Relaxed structures from a DFT study of interstitial Ta in TeO2 (P41212)

They can include metastable forms and reference structures, such as a clean host or a free molecule. Learned potentials proposed many of the starting structures, and made any amorphous part.

A periodic cell (O32TaTe16, charge +3), relaxed in r2SCAN:
49
Lattice="-9.6885 0 0 0 -9.6885 0 -4.8443 -4.8443 7.7035" pbc="T T T"
O -7.076 -6.148 0.09
O -2.884 -0.851 0.595
O -7.984 -0.834 0.762
O -3.638 -6.114 0.908
Ta -5.649 -6.836 1.008
O -9.149 -7.975 1.078
O -4.196 -3.112 1.162
O -4.452 -8.492 1.26
O -9.034 -3.448 1.256
Te -7.465 -2.235 1.905
Te -2.46 -2.207 1.87
Te -2.419 -7.102 2.043
O -10.94 -5.567 2.372
O -6.02 -10.469 2.511
O -10.874 -10.406 2.481
Te -7.689 -8.281 2.469
O -5.869 -5.668 2.528
O -3.569 -11.53 3.372
O -8.507 -11.547 3.456
O -3.494 -6.689 3.547
O -8.279 -6.844 3.656
Te -4.82 -9.985 3.873
Te -9.879 -4.93 3.903
Te -4.859 -4.892 3.947
Te -9.837 -9.932 3.978
O -11.449 -8.53 4.333
O -6.409 -8.476 4.342
O -6.519 -3.756 4.28
O -11.333 -3.666 4.337
O -10.492 -6.11 5.21
O -5.512 -11.035 5.287
O -5.417 -6.075 5.287
O -10.386 -11.015 5.436
Te -7.161 -12.297 5.645
Te -12.173 -7.321 5.588
Te -7.137 -7.217 5.556
Te -12.01 -12.235 5.817
O -8.551 -8.765 6.017
O -13.371 -8.978 6.113
O -8.524 -4.303 6.087
O -13.4 -4.166 6.183
O -10.851 -13.059 7.133
O -6.141 -8.069 7.114
O -11.071 -7.823 7.123
O -6.216 -12.844 7.165
Te -9.655 -9.057 7.495
Te -4.817 -9.385 7.561
Te -9.471 -4.993 7.587
Te -14.508 -14.282 7.667

A periodic cell (O32TaTe16, charge +1), relaxed in r2SCAN:
49
Lattice="-9.6885 0 0 0 -9.6885 0 -4.8443 -4.8443 7.7035" pbc="T T T"
O -7.028 -5.933 0.096
O -7.996 -1.121 0.61
Ta -5.342 -6.62 0.754
O -3.341 -6.108 0.891
O -3.314 -1.109 0.879
O -4.437 -8.374 1.279
O -8.99 -3.611 1.295
O -9.256 -8.476 1.399
Te -8.01 -6.919 1.78
Te -7.412 -2.339 1.912
Te -2.338 -7.193 2.185
O -4.383 -3.546 2.221
Te -2.63 -2.354 2.179
O -10.901 -10.555 2.434
O -6.011 -10.523 2.399
O -5.773 -5.686 2.434
O -10.835 -5.677 2.541
O -8.455 -11.516 3.422
O -3.509 -6.67 3.546
O -3.441 -11.317 3.739
Te -9.741 -9.885 3.811
Te -5.065 -9.769 3.83
O -8.423 -6.57 3.85
Te -4.806 -4.763 3.816
Te -9.775 -4.965 4.026
O -6.557 -8.447 4.116
O -6.525 -3.673 4.218
O -11.336 -8.354 4.279
O -11.446 -3.632 4.283
O -10.479 -10.923 5.198
O -5.666 -6.071 5.183
O -5.712 -10.858 5.263
O -10.536 -5.949 5.41
Te -7.143 -7.271 5.478
Te -7.117 -12.319 5.697
Te -11.999 -12.118 5.67
O -8.606 -9.211 5.669
Te -12.096 -7.353 5.686
O -13.319 -9.017 6.071
O -8.372 -4.48 6.28
O -13.198 -4.205 6.397
O -10.601 -12.776 6.95
O -5.994 -12.84 7.085
O -6.04 -8.084 7.064
O -10.958 -7.939 7.136
Te -4.795 -9.42 7.521
Te -9.267 -8.958 7.466
Te -14.435 -4.814 7.637
Te -9.579 -4.947 7.68

A periodic cell (O32TaTe16, charge +5), relaxed in r2SCAN:
49
Lattice="-9.6885 0 0 0 -9.6885 0 -4.8443 -4.8443 7.7035" pbc="T T T"
O -3.137 -1.141 0.445
O -8.06 -0.968 0.648
O -7.341 -6.608 0.665
Ta -5.261 -6.934 0.915
O -3.522 -6.185 0.856
O -9.461 -8.247 1.35
O -8.885 -3.691 1.298
O -4.325 -3.419 1.318
O -4.583 -8.598 1.396
Te -2.642 -2.292 1.927
Te -7.459 -2.234 1.9
Te -7.849 -7.664 2.19
Te -2.264 -7.172 2.257
O -11.133 -10.361 2.434
O -10.964 -5.532 2.43
O -5.829 -5.909 2.512
O -6.338 -10.367 2.603
O -8.733 -11.618 3.323
O -3.815 -11.529 3.329
O -8.642 -6.541 3.458
O -3.515 -6.639 3.581
Te -9.83 -9.973 3.729
Te -5.001 -9.89 3.821
Te -4.887 -4.911 3.845
Te -9.808 -4.821 3.839
O -11.314 -8.145 4.137
O -6.535 -3.699 4.147
O -11.429 -3.489 4.242
O -6.443 -8.4 4.378
O -5.576 -10.94 5.294
O -10.544 -10.68 5.29
O -5.388 -5.932 5.348
O -10.504 -5.806 5.305
Te -7.087 -12.295 5.606
Te -12.157 -7.199 5.583
Te -12.037 -12.179 5.718
Te -7.02 -7.273 5.726
O -13.162 -8.962 6.123
O -8.382 -4.419 6.086
O -8.338 -8.868 6.207
O -13.176 -4.118 6.335
O -10.553 -12.701 6.898
O -6.053 -12.853 7.043
O -10.863 -7.679 6.999
O -5.907 -7.907 7.173
Te -9.696 -9.104 7.441
Te -9.55 -5.058 7.386
Te -14.397 -9.404 7.502
Te -4.818 -14.396 7.557

A periodic cell (O32TaTe16, charge +2, atomic moments summing to 0.7 μB), relaxed in r2SCAN:
49
Lattice="-9.6885 0 0 0 -9.6885 0 -4.8443 -4.8443 7.7035" pbc="T T T"
O -7.029 -6.095 0.062
O -4.124 -5.873 0.486
O -2.859 -0.887 0.6
O -8.006 -0.743 0.898
Ta -5.674 -6.873 1.014
O -9.19 -7.985 1.099
O -4.249 -3.156 1.123
O -4.346 -8.435 1.226
O -9.03 -3.356 1.304
Te -2.506 -2.265 1.865
Te -7.432 -2.218 1.914
Te -2.204 -7.024 1.963
O -10.712 -5.52 2.401
O -10.894 -10.487 2.528
O -5.984 -10.388 2.52
Te -7.703 -8.322 2.497
O -5.945 -5.704 2.561
O -3.622 -11.541 3.349
O -3.46 -6.562 3.309
O -8.426 -11.525 3.502
O -8.249 -6.846 3.726
Te -4.783 -9.943 3.893
Te -4.843 -4.915 3.881
Te -9.879 -9.976 4.026
Te -9.782 -4.879 3.997
O -6.522 -3.746 4.272
O -6.389 -8.495 4.385
O -11.361 -3.739 4.371
O -11.434 -8.605 4.541
O -10.42 -6.126 5.215
O -5.35 -6.089 5.24
O -5.482 -11.015 5.292
O -10.343 -11.178 5.422
Te -7.157 -7.203 5.541
Te -7.127 -12.268 5.619
Te -12.175 -7.222 5.596
Te -12.008 -12.267 5.834
O -8.549 -8.669 6.001
O -8.535 -4.269 6.112
O -13.407 -8.842 6.18
O -13.365 -4.192 6.225
O -6.165 -12.894 7.102
O -10.92 -13.118 7.184
O -6.177 -8.069 7.18
O -11.227 -7.436 7.231
Te -9.801 -8.982 7.388
Te -4.81 -9.32 7.618
Te -9.446 -4.979 7.632
Te -4.822 -14.308 7.668

A periodic cell (O32TaTe16, charge +4, atomic moments summing to 0.8 μB), relaxed in r2SCAN:
49
Lattice="-9.6885 0 0 0 -9.6885 0 -4.8443 -4.8443 7.7035" pbc="T T T"
O -7.071 -6.199 0.116
O -2.908 -0.889 0.583
O -3.598 -6.121 0.869
O -8.023 -0.747 0.872
Ta -5.536 -6.815 0.959
O -9.271 -8.052 1.25
O -9.031 -3.404 1.217
O -4.231 -3.148 1.183
O -4.478 -8.501 1.293
Te -7.478 -2.207 1.935
Te -2.503 -2.224 1.89
Te -2.363 -7.091 2.044
O -10.943 -5.526 2.361
O -10.927 -10.411 2.498
Te -7.689 -8.128 2.463
O -5.837 -5.721 2.529
O -6.111 -10.415 2.557
O -3.645 -11.527 3.362
O -8.553 -11.568 3.476
O -3.463 -6.684 3.534
O -8.384 -6.783 3.588
Te -4.84 -9.976 3.869
Te -9.837 -9.921 3.94
Te -9.886 -4.877 3.893
Te -4.854 -4.897 3.942
O -11.382 -8.47 4.288
O -6.493 -8.428 4.304
O -6.494 -3.749 4.276
O -11.328 -3.597 4.33
O -10.507 -6.041 5.216
O -5.529 -10.994 5.305
O -5.374 -6.07 5.309
O -10.374 -10.885 5.455
Te -12.155 -7.288 5.551
Te -7.105 -7.203 5.624
Te -7.141 -12.304 5.661
Te -12.007 -12.201 5.84
O -8.569 -8.705 6.009
O -13.346 -8.969 6.08
O -8.462 -4.338 6.101
O -13.328 -4.103 6.292
O -10.739 -12.997 7.073
O -6.135 -8.074 7.096
O -11.08 -7.794 7.115
O -6.168 -12.814 7.177
Te -4.77 -9.379 7.543
Te -9.686 -9.032 7.467
Te -9.473 -4.989 7.57
Te -14.512 -14.298 7.688

A periodic cell (O32TaTe16, charge +5), relaxed in r2SCAN:
49
Lattice="-9.6885 0 0 0 -9.6885 0 -4.8443 -4.8443 7.7035" pbc="T T T"
O -3.288 -6.305 0.219
O -7.995 -1.397 0.35
O -3.051 -1.291 0.342
O -8.216 -6.216 0.42
Ta -4.642 -6.958 1.22
O -4.061 -3.635 1.237
O -4.175 -8.787 1.386
O -9.112 -8.743 1.413
O -9.065 -3.716 1.447
Te -7.875 -7.328 1.9
Te -7.479 -2.398 1.888
Te -2.593 -2.347 1.918
O -5.862 -5.707 2.343
O -6.359 -10.416 2.457
O -11.178 -10.355 2.577
Te -1.735 -7.132 2.602
O -3.634 -6.784 2.936
O -11.292 -5.279 3.022
O -9.184 -6.731 3.117
O -3.902 -11.608 3.191
O -8.721 -11.627 3.296
Te -5.044 -9.934 3.727
Te -9.757 -10.005 3.757
Te -4.931 -4.801 3.783
O -6.48 -8.415 4.223
Te -9.828 -4.646 4.168
O -11.394 -8.054 4.305
O -6.533 -3.743 4.269
O -11.19 -3.336 4.617
O -5.257 -5.992 5.197
O -5.553 -10.954 5.252
O -10.4 -10.638 5.412
O -10.365 -5.835 5.53
Te -6.989 -7.305 5.633
Te -7.047 -12.257 5.753
Te -12.186 -7.167 5.927
Te -11.991 -12.02 6.025
O -8.333 -8.81 6.09
O -8.511 -4.192 6.253
O -13.075 -8.923 6.355
O -13.039 -4.083 6.405
O -5.899 -12.864 7.093
O -5.87 -7.813 7.071
O -10.8 -7.687 7.142
Te -9.616 -9.23 7.364
O -10.795 -12.441 7.485
Te -4.742 -4.789 7.477
Te -14.455 -9.445 7.596
Te -9.489 -5.118 7.576

A periodic cell (O32TaTe16, charge +1), relaxed in r2SCAN:
49
Lattice="-9.6885 0 0 0 -9.6885 0 -4.8443 -4.8443 7.7035" pbc="T T T"
Te -4.674 -9.619 0.046
Ta -8.109 -9.342 0.09
Te -9.484 -4.766 0.067
Te -1.155 -9.228 0.264
O -7.797 -1.44 0.374
O -2.948 -6.176 0.45
O -8.117 -6.208 0.626
O -3.395 -1.352 0.691
O -4.248 -8.449 1.466
O -3.998 -3.801 1.491
O -8.915 -3.684 1.52
O -8.144 -8.656 1.81
Te -2.593 -7.159 2.024
Te -2.539 -2.434 2.003
Te -7.137 -6.887 2.117
Te -7.288 -2.533 2.133
O -6.026 -10.465 2.441
O -10.974 -10.377 2.441
O -6.258 -5.069 2.403
O -10.865 -5.618 2.452
O -8.558 -11.371 3.214
O -3.949 -6.392 3.285
O -3.592 -11.582 3.484
O -8.401 -6.547 3.492
Te -9.805 -9.832 3.833
Te -5.028 -9.706 3.821
Te -4.969 -4.808 3.844
Te -9.772 -5.036 3.881
O -6.863 -3.338 4.099
O -11.38 -3.599 4.176
O -6.46 -8.324 4.274
O -11.418 -8.608 4.386
O -10.31 -10.999 5.235
O -5.729 -10.695 5.241
O -5.728 -5.843 5.219
O -10.397 -6.099 5.302
Te -12.108 -12.18 5.5
Te -7.31 -11.962 5.629
Te -7.011 -7.323 5.822
Te -11.904 -7.545 5.853
O -13.289 -4.099 5.912
O -8.25 -9.09 6.305
O -13.108 -9.151 6.401
O -8.489 -4.012 6.368
O -5.866 -12.689 6.556
O -5.8 -7.903 7.124
O -11.3 -13.085 7.198
O -10.668 -8.056 7.183
Te -9.408 -9.628 7.669

A periodic cell (O32TaTe16, atomic moments summing to 0.7 μB), relaxed in r2SCAN:
49
Lattice="-9.6885 0 0 0 -9.6885 0 -4.8443 -4.8443 7.7035" pbc="T T T"
Te -4.737 -0.092 0.049
O -7.124 -5.933 0.105
O -7.983 -1.122 0.608
Ta -5.441 -6.653 0.744
O -3.461 -6.22 0.718
O -3.494 -1.185 1.068
O -8.981 -3.581 1.23
O -9.237 -8.49 1.422
O -4.647 -8.4 1.406
Te -8.04 -6.886 1.84
Te -7.434 -2.357 1.908
Te -2.353 -7.185 2.056
O -10.906 -5.732 2.205
Te -2.617 -2.433 2.218
O -4.293 -3.636 2.262
O -6.071 -10.554 2.442
O -10.937 -10.538 2.422
O -5.782 -5.674 2.442
O -8.521 -11.551 3.393
O -3.49 -6.596 3.475
O -3.414 -11.403 3.802
Te -9.763 -9.878 3.771
Te -5.101 -9.758 3.835
Te -4.758 -4.842 3.829
O -8.282 -6.483 3.911
O -6.561 -8.445 4.12
Te -9.662 -4.82 4.051
O -11.295 -8.292 4.222
O -11.419 -3.615 4.243
O -6.521 -3.708 4.282
O -10.538 -10.875 5.171
O -5.614 -6.141 5.231
O -5.737 -10.826 5.268
O -10.445 -5.89 5.4
Te -7.138 -7.275 5.506
Te -12.023 -12.102 5.627
Te -12.033 -7.265 5.618
O -8.633 -9.203 5.652
Te -7.118 -12.369 5.752
O -13.333 -8.907 6.007
O -13.144 -4.244 6.399
O -8.126 -4.431 6.666
O -10.569 -12.754 6.898
O -5.847 -12.755 7.068
O -6.098 -8.195 7.08
O -10.956 -7.894 7.098
Te -9.303 -8.986 7.439
Te -4.745 -9.447 7.469
Te -14.415 -14.482 7.632

A periodic cell (O32TaTe16, charge -1), relaxed in r2SCAN:
49
Lattice="-9.6885 0 0 0 -9.6885 0 -4.8443 -4.8443 7.7035" pbc="T T T"
Te -4.704 -9.606 0.013
Te -4.473 -4.805 0.056
Te -1.082 -9.212 0.175
Ta -8.035 -8.88 0.28
O -8.163 -6.675 0.397
O -2.904 -6.18 0.528
O -7.763 -1.061 0.473
O -3.402 -1.282 0.689
O -8.709 -3.812 1.338
O -4.249 -8.425 1.406
O -3.835 -3.774 1.514
Te -2.512 -7.286 2.03
Te -7.316 -2.384 1.955
O -8.718 -8.58 2.13
O -5.928 -5.21 2.146
Te -2.483 -2.284 2.051
Te -7.354 -6.908 2.208
O -6.118 -10.299 2.421
O -10.999 -10.182 2.506
O -10.641 -5.975 2.51
O -8.654 -11.382 3.07
O -3.682 -11.425 3.388
O -3.759 -6.401 3.361
Te -4.897 -4.858 3.726
Te -9.711 -9.727 3.844
Te -5.065 -9.646 3.807
O -6.913 -3.376 3.91
O -11.422 -3.486 4
Te -9.727 -5.362 4.072
O -6.57 -8.337 4.306
O -11.338 -8.453 4.431
O -8.795 -6.945 4.638
O -5.869 -5.829 5.003
O -10.264 -10.999 5.22
O -5.781 -10.731 5.155
O -11.006 -5.806 5.405
Te -11.986 -12.143 5.472
Te -7.347 -12.076 5.466
Te -11.972 -7.542 5.943
Te -7.074 -7.317 5.86
O -13.239 -3.994 6.093
O -13.004 -9.409 6.329
O -8.46 -4.143 6.285
O -5.891 -12.807 6.354
O -8.118 -9.077 6.428
O -5.539 -8.024 6.947
O -11.066 -13.002 7.045
O -10.647 -8.013 7.21
Te -14.353 -9.638 7.621

A periodic cell (O32TaTe16, charge +5), relaxed in HSE06:
49
Lattice="-9.6885 0 0 0 -9.6885 0 -4.8443 -4.8443 7.7035" pbc="T T T"
O -3.129 -1.133 0.477
O -7.349 -6.596 0.692
O -8.072 -0.963 0.66
Ta -5.268 -6.923 0.91
O -3.53 -6.195 0.863
O -9.467 -8.262 1.344
O -8.894 -3.672 1.288
O -4.306 -3.422 1.305
O -4.583 -8.59 1.363
Te -2.644 -2.291 1.941
Te -7.471 -2.225 1.893
Te -7.872 -7.655 2.187
Te -2.282 -7.161 2.27
O -11.114 -10.393 2.438
O -10.979 -5.533 2.431
O -5.824 -5.904 2.502
O -6.319 -10.381 2.585
O -8.709 -11.604 3.331
O -3.81 -11.514 3.326
O -8.656 -6.536 3.435
O -3.534 -6.636 3.576
Te -9.826 -9.998 3.727
Te -5.012 -9.907 3.817
Te -4.901 -4.925 3.846
Te -9.834 -4.841 3.837
O -11.326 -8.139 4.131
O -6.518 -3.704 4.159
O -11.429 -3.496 4.253
O -6.448 -8.41 4.38
O -5.577 -10.948 5.283
O -10.538 -10.696 5.277
O -5.414 -5.941 5.333
O -10.501 -5.823 5.285
Te -7.071 -12.303 5.608
Te -12.133 -7.204 5.581
Te -12.027 -12.187 5.719
Te -7.017 -7.292 5.719
O -13.163 -8.933 6.128
O -8.379 -4.377 6.134
O -8.339 -8.87 6.215
O -13.177 -4.105 6.338
O -10.57 -12.684 6.907
O -6.037 -12.854 7.032
O -10.857 -7.703 6.987
O -5.917 -7.91 7.164
Te -9.683 -9.108 7.445
Te -9.513 -5.043 7.423
Te -14.388 -9.377 7.496
Te -4.809 -14.383 7.553

A periodic cell (O32TaTe16, charge +4, net moment 1 μB), relaxed in HSE06:
49
Lattice="-9.6885 0 0 0 -9.6885 0 -4.8443 -4.8443 7.7035" pbc="T T T"
O -7.051 -6.196 0.124
O -2.906 -0.885 0.6
Ta -5.532 -6.81 0.947
O -3.599 -6.125 0.857
O -8.03 -0.759 0.854
O -9.025 -3.414 1.208
O -4.212 -3.157 1.179
O -4.484 -8.485 1.289
O -9.27 -8.055 1.253
Te -7.497 -2.198 1.93
Te -2.508 -2.212 1.9
Te -2.388 -7.072 2.044
O -10.957 -5.523 2.364
O -10.93 -10.421 2.514
Te -7.701 -8.098 2.465
O -5.826 -5.733 2.518
O -6.114 -10.43 2.553
O -3.651 -11.518 3.358
O -8.56 -11.552 3.463
O -3.467 -6.68 3.531
O -8.394 -6.776 3.57
Te -4.862 -9.997 3.861
Te -9.841 -9.93 3.942
Te -9.914 -4.884 3.892
Te -4.87 -4.918 3.944
O -11.371 -8.474 4.297
O -6.506 -8.424 4.309
O -6.478 -3.756 4.281
O -11.326 -3.6 4.337
O -10.514 -6.042 5.209
O -5.541 -10.995 5.299
O -5.389 -6.074 5.31
O -10.376 -10.887 5.447
Te -12.137 -7.307 5.55
Te -7.099 -7.225 5.63
Te -7.124 -12.321 5.662
Te -11.991 -12.209 5.842
O -8.573 -8.705 6.03
O -13.342 -8.957 6.088
O -8.454 -4.312 6.124
O -13.322 -4.089 6.297
O -10.737 -12.992 7.076
O -6.138 -8.085 7.093
O -11.072 -7.798 7.115
O -6.15 -12.819 7.165
Te -4.763 -9.368 7.534
Te -9.682 -9.024 7.476
Te -9.449 -4.973 7.58
Te -14.491 -14.289 7.686

A periodic cell (O32TaTe16, charge +3), relaxed in HSE06:
49
Lattice="-9.6885 0 0 0 -9.6885 0 -4.8443 -4.8443 7.7035" pbc="T T T"
O -7.053 -6.143 0.091
O -2.882 -0.851 0.606
O -8 -0.847 0.748
O -3.641 -6.127 0.896
Ta -5.648 -6.842 1.01
O -9.142 -7.968 1.079
O -4.174 -3.122 1.155
O -4.455 -8.496 1.267
O -9.037 -3.456 1.253
Te -7.488 -2.226 1.901
Te -2.468 -2.197 1.878
Te -2.442 -7.091 2.043
O -10.956 -5.57 2.377
O -6.023 -10.494 2.512
O -10.886 -10.416 2.5
Te -7.685 -8.254 2.46
O -5.857 -5.663 2.518
O -8.52 -11.529 3.441
O -3.576 -11.526 3.367
O -3.501 -6.685 3.542
O -8.281 -6.85 3.645
Te -4.835 -10.009 3.864
Te -9.905 -4.942 3.897
Te -4.876 -4.904 3.95
Te -9.846 -9.946 3.978
O -11.441 -8.536 4.347
O -6.405 -8.473 4.346
O -6.505 -3.753 4.283
O -11.323 -3.668 4.346
O -10.497 -6.114 5.198
O -5.524 -11.033 5.281
O -5.436 -6.069 5.287
O -10.388 -11.016 5.429
Te -7.145 -12.31 5.649
Te -12.16 -7.336 5.588
Te -7.136 -7.236 5.552
Te -11.99 -12.247 5.82
O -8.557 -8.761 6.026
O -13.372 -8.958 6.128
O -8.513 -4.282 6.11
O -13.389 -4.149 6.195
O -10.845 -13.057 7.136
O -6.15 -8.074 7.105
O -11.062 -7.822 7.123
O -6.199 -12.84 7.154
Te -9.649 -9.044 7.496
Te -4.82 -9.367 7.556
Te -9.446 -4.983 7.594
Te -14.488 -14.265 7.668

A periodic cell (O32TaTe16, charge +2, net moment 1 μB), relaxed in HSE06:
49
Lattice="-9.6885 0 0 0 -9.6885 0 -4.8443 -4.8443 7.7035" pbc="T T T"
O -7.008 -6.095 0.061
O -4.128 -5.875 0.476
O -2.871 -0.885 0.612
O -8.029 -0.755 0.878
Ta -5.666 -6.862 1.012
O -9.191 -7.985 1.118
O -4.231 -3.172 1.114
O -4.348 -8.424 1.221
O -9.02 -3.378 1.306
Te -2.523 -2.257 1.869
Te -7.453 -2.203 1.909
Te -2.219 -7.01 1.965
O -10.722 -5.524 2.403
O -10.907 -10.496 2.543
O -5.989 -10.398 2.515
Te -7.722 -8.31 2.518
O -5.944 -5.708 2.555
O -3.632 -11.539 3.344
O -3.466 -6.557 3.299
O -8.446 -11.516 3.482
O -8.249 -6.857 3.732
Te -4.808 -9.965 3.889
Te -4.862 -4.938 3.879
Te -9.877 -9.989 4.015
Te -9.808 -4.887 3.985
O -6.508 -3.745 4.277
O -6.386 -8.496 4.388
O -11.352 -3.738 4.376
O -11.418 -8.605 4.545
O -10.422 -6.122 5.208
O -5.363 -6.088 5.243
O -5.498 -11.014 5.287
O -10.349 -11.174 5.402
Te -7.149 -7.227 5.548
Te -7.117 -12.284 5.623
Te -12.152 -7.244 5.605
Te -11.992 -12.277 5.834
O -8.543 -8.67 6.018
O -8.525 -4.256 6.123
O -13.39 -8.833 6.197
O -13.359 -4.176 6.234
O -6.16 -12.879 7.102
O -10.913 -13.112 7.183
O -6.171 -8.068 7.178
O -11.203 -7.429 7.227
Te -9.796 -8.988 7.39
Te -4.806 -9.303 7.61
Te -9.427 -4.959 7.625
Te -14.496 -14.282 7.671

A periodic cell (O32TaTe16, charge +1), relaxed in HSE06:
49
Lattice="-9.6885 0 0 0 -9.6885 0 -4.8443 -4.8443 7.7035" pbc="T T T"
O -7.012 -5.939 0.102
O -7.997 -1.128 0.604
Ta -5.35 -6.613 0.767
O -3.35 -6.115 0.881
O -3.351 -1.121 0.897
O -4.458 -8.362 1.293
O -8.983 -3.603 1.28
O -9.222 -8.485 1.407
Te -8.011 -6.914 1.782
Te -7.425 -2.33 1.91
Te -2.359 -7.182 2.172
Te -2.666 -2.351 2.196
O -4.373 -3.543 2.28
O -10.905 -10.572 2.43
O -6.02 -10.54 2.415
O -5.756 -5.681 2.439
O -10.832 -5.694 2.534
O -8.463 -11.513 3.407
O -3.503 -6.67 3.534
O -3.439 -11.293 3.743
Te -9.758 -9.91 3.79
Te -5.092 -9.778 3.839
O -8.415 -6.55 3.821
Te -4.811 -4.762 3.819
Te -9.79 -4.984 4.006
O -6.57 -8.461 4.134
O -6.496 -3.659 4.228
O -11.339 -8.364 4.269
O -11.443 -3.641 4.288
O -10.485 -10.936 5.176
O -5.699 -6.073 5.182
O -5.728 -10.852 5.268
O -10.519 -5.967 5.39
Te -7.14 -7.272 5.474
Te -7.095 -12.331 5.707
Te -11.97 -12.134 5.672
O -8.627 -9.212 5.678
Te -12.078 -7.367 5.67
O -13.328 -8.99 6.08
O -8.345 -4.464 6.315
O -13.184 -4.198 6.406
O -10.584 -12.765 6.95
O -5.969 -12.835 7.082
O -6.06 -8.084 7.055
O -10.947 -7.952 7.108
Te -9.269 -8.953 7.442
Te -4.801 -9.393 7.513
Te -14.406 -14.487 7.642
Te -9.562 -4.925 7.683

A periodic cell (O32TaTe16, charge +5), relaxed in HSE06:
49
Lattice="-9.6885 0 0 0 -9.6885 0 -4.8443 -4.8443 7.7035" pbc="T T T"
O -3.309 -6.303 0.247
O -8.236 -6.213 0.422
O -8.005 -1.391 0.367
O -3.038 -1.281 0.355
Ta -4.649 -6.961 1.22
O -4.053 -3.617 1.228
O -4.185 -8.778 1.382
O -9.106 -8.738 1.408
O -9.059 -3.706 1.432
Te -7.901 -7.31 1.896
Te -7.492 -2.386 1.886
Te -2.597 -2.337 1.919
O -5.835 -5.698 2.322
O -6.358 -10.431 2.459
O -11.171 -10.367 2.579
Te -1.756 -7.134 2.617
O -3.641 -6.803 2.923
O -11.297 -5.283 3.021
O -9.186 -6.731 3.116
O -3.897 -11.598 3.185
O -8.716 -11.617 3.299
Te -5.06 -9.953 3.726
Te -9.765 -10.021 3.758
Te -4.937 -4.817 3.778
O -6.475 -8.427 4.232
Te -9.846 -4.673 4.174
O -11.407 -8.041 4.32
O -6.518 -3.75 4.263
O -11.18 -3.341 4.628
O -5.562 -10.97 5.24
O -5.263 -6 5.179
O -10.403 -10.641 5.406
O -10.376 -5.841 5.53
Te -6.977 -7.321 5.63
Te -7.027 -12.276 5.74
Te -12.168 -7.171 5.933
Te -11.967 -12.024 6.027
O -8.337 -8.797 6.099
O -13.085 -8.9 6.348
O -8.505 -4.189 6.256
O -13.04 -4.066 6.402
O -5.903 -12.885 7.084
O -5.872 -7.817 7.067
O -10.804 -7.698 7.145
Te -9.606 -9.214 7.374
O -10.791 -12.435 7.494
Te -4.722 -4.774 7.477
Te -14.446 -9.426 7.589
Te -9.459 -5.105 7.581

A periodic cell (O32TaTe16, charge +1), relaxed in HSE06:
49
Lattice="-9.6885 0 0 0 -9.6885 0 -4.8443 -4.8443 7.7035" pbc="T T T"
Te -4.646 -9.621 0.059
Ta -8.106 -9.344 0.088
Te -9.468 -4.748 0.065
Te -1.161 -9.224 0.263
O -7.796 -1.429 0.392
O -2.953 -6.175 0.47
O -8.11 -6.181 0.629
O -3.399 -1.355 0.676
O -4.233 -8.452 1.465
O -3.994 -3.796 1.491
O -8.905 -3.684 1.519
O -8.147 -8.631 1.778
Te -2.601 -7.146 2.03
Te -2.56 -2.417 2.01
Te -7.151 -6.871 2.111
Te -7.307 -2.519 2.132
O -6.036 -10.461 2.445
O -6.247 -5.072 2.403
O -10.993 -10.381 2.451
O -10.864 -5.638 2.463
O -8.564 -11.352 3.197
O -3.928 -6.363 3.266
O -3.613 -11.581 3.463
O -8.397 -6.534 3.482
Te -9.831 -9.846 3.838
Te -5.049 -9.721 3.825
Te -4.98 -4.818 3.827
Te -9.787 -5.055 3.887
O -6.876 -3.333 4.096
O -11.377 -3.607 4.194
O -6.451 -8.337 4.28
O -11.414 -8.61 4.398
O -10.308 -11.001 5.237
O -5.737 -10.711 5.236
O -5.731 -5.864 5.18
O -10.397 -6.112 5.298
Te -12.1 -12.209 5.522
Te -7.306 -11.983 5.625
Te -6.985 -7.331 5.817
Te -11.889 -7.562 5.861
O -13.294 -4.091 5.929
O -8.235 -9.073 6.326
O -13.097 -9.142 6.411
O -8.489 -4.018 6.377
O -5.877 -12.701 6.549
O -5.775 -7.905 7.102
O -11.321 -13.073 7.192
O -10.662 -8.071 7.184
Te -9.387 -9.617 7.673

A periodic cell (O32TaTe16, net moment 1 μB), relaxed in HSE06:
49
Lattice="-9.6885 0 0 0 -9.6885 0 -4.8443 -4.8443 7.7035" pbc="T T T"
O -7.126 -5.945 0.125
Te -4.726 -0.075 0.056
O -7.984 -1.124 0.608
O -3.475 -6.237 0.697
Ta -5.448 -6.645 0.75
O -3.524 -1.189 1.079
O -8.97 -3.58 1.228
O -9.2 -8.484 1.419
O -4.674 -8.391 1.412
Te -8.044 -6.872 1.854
Te -7.453 -2.35 1.91
Te -2.366 -7.158 2.032
O -10.909 -5.732 2.152
Te -2.643 -2.424 2.226
O -4.272 -3.639 2.3
O -10.941 -10.538 2.415
O -5.768 -5.672 2.443
O -6.077 -10.571 2.461
O -8.533 -11.544 3.379
O -3.475 -6.569 3.455
O -3.4 -11.393 3.808
Te -9.783 -9.888 3.757
Te -5.129 -9.771 3.848
Te -4.755 -4.853 3.827
O -8.263 -6.473 3.915
O -6.572 -8.465 4.141
Te -9.665 -4.836 4.058
O -11.299 -8.298 4.215
O -6.499 -3.703 4.289
O -11.402 -3.621 4.256
O -10.549 -10.877 5.153
O -5.633 -6.15 5.227
O -5.746 -10.832 5.277
O -10.438 -5.913 5.387
Te -7.133 -7.278 5.506
Te -11.998 -12.113 5.624
Te -12.019 -7.283 5.608
O -8.657 -9.198 5.661
Te -7.096 -12.38 5.752
O -13.335 -8.888 6.022
O -13.134 -4.239 6.401
O -8.127 -4.422 6.679
O -10.561 -12.738 6.901
O -5.839 -12.764 7.064
O -6.104 -8.208 7.075
O -10.952 -7.903 7.076
Te -9.316 -8.984 7.424
Te -4.743 -9.428 7.472
Te -14.387 -14.466 7.635
